Relaxed structures: PtCo2Si6

Films of PtCo2Si6 with (001) faces were cut to different thicknesses. Each has the bulk's composition, and bare surfaces. Indices refer to the conventional cell of the ordered crystal (Immm). On the cubic axes of the simpler crystal in which Co and Pt aren't told apart, (001) is of the type {110}. The in-plane lattice was held at the bulk's, and all atoms relaxed.

The (001) surface of PtCo2Si6 (Immm), 5.7 Å film, relaxed in PBEsol (VASP):
9
Lattice="5.5936 0 0 0 3.8133 0 0 0 16.9978" pbc="T T F"
Si 1.566 0 6.565
Si 4.027 0 6.565
Co 2.797 1.907 6.64
Pt 0 0 8.499
Si 1.543 1.907 8.499
Si 4.051 1.907 8.499
Si 1.566 0 10.433
Si 4.027 0 10.433
Co 2.797 1.907 10.358

The (001) surface of PtCo2Si6 (Immm), 11.4 Å film, relaxed in PBEsol (VASP):
18
Lattice="5.5936 0 0 0 3.8133 0 0 0 22.7102" pbc="T T F"
Si 1.543 0 6.565
Si 4.051 0 6.565
Co 2.797 1.907 6.645
Pt 0 0 8.546
Si 1.544 1.907 8.497
Si 4.05 1.907 8.497
Co 2.797 1.907 10.437
Si 1.5 0 10.51
Si 4.094 0 10.51
Si 1.297 1.907 12.2
Si 4.297 1.907 12.2
Co 0 0 12.274
Si 1.253 0 14.213
Si 4.341 0 14.213
Pt 2.797 1.907 14.164
Co 0 0 16.065
Si 1.254 1.907 16.146
Si 4.34 1.907 16.146

The (001) surface of PtCo2Si6 (Immm), 17.1 Å film, relaxed in PBEsol (VASP):
27
Lattice="5.5936 0 0 0 3.8133 0 0 0 28.4227" pbc="T T F"
Si 1.544 0 6.562
Si 4.049 0 6.562
Co 2.797 1.907 6.629
Pt 0 0 8.525
Si 1.547 1.907 8.493
Si 4.047 1.907 8.493
Co 2.797 1.907 10.432
Si 1.493 0 10.508
Si 4.101 0 10.508
Si 1.312 1.907 12.211
Si 4.281 1.907 12.211
Co 0 0 12.285
Si 1.25 0 14.211
Si 4.344 0 14.211
Pt 2.797 1.907 14.211
Co 0 0 16.138
Si 1.312 1.907 16.211
Si 4.281 1.907 16.211
Si 1.493 0 17.914
Si 4.101 0 17.914
Co 2.797 1.907 17.991
Pt 0 0 19.898
Si 1.547 1.907 19.929
Si 4.047 1.907 19.929
Co 2.797 1.907 21.794
Si 1.544 0 21.861
Si 4.049 0 21.861

The (001) surface of PtCo2Si6 (Immm), 22.8 Å film, relaxed in PBEsol (VASP):
36
Lattice="5.5936 0 0 0 3.8133 0 0 0 34.1351" pbc="T T F"
Si 1.548 0 6.583
Si 4.045 0 6.583
Co 2.797 1.907 6.651
Pt 0 0 8.545
Si 1.546 1.907 8.512
Si 4.048 1.907 8.512
Co 2.797 1.907 10.449
Si 1.496 0 10.521
Si 4.097 0 10.521
Si 1.306 1.907 12.221
Si 4.287 1.907 12.221
Co 0 0 12.29
Si 1.252 0 14.218
Si 4.342 0 14.218
Pt 2.797 1.907 14.21
Co 0 0 16.14
Si 1.312 1.907 16.213
Si 4.281 1.907 16.213
Si 1.484 0 17.922
Si 4.109 0 17.922
Co 2.797 1.907 17.995
Pt 0 0 19.925
Si 1.545 1.907 19.917
Si 4.049 1.907 19.917
Co 2.797 1.907 21.845
Si 1.491 0 21.914
Si 4.103 0 21.914
Si 1.301 1.907 23.614
Si 4.293 1.907 23.614
Co 0 0 23.686
Si 1.251 0 25.623
Si 4.343 0 25.623
Pt 2.797 1.907 25.591
Co 0 0 27.484
Si 1.249 1.907 27.552
Si 4.345 1.907 27.552
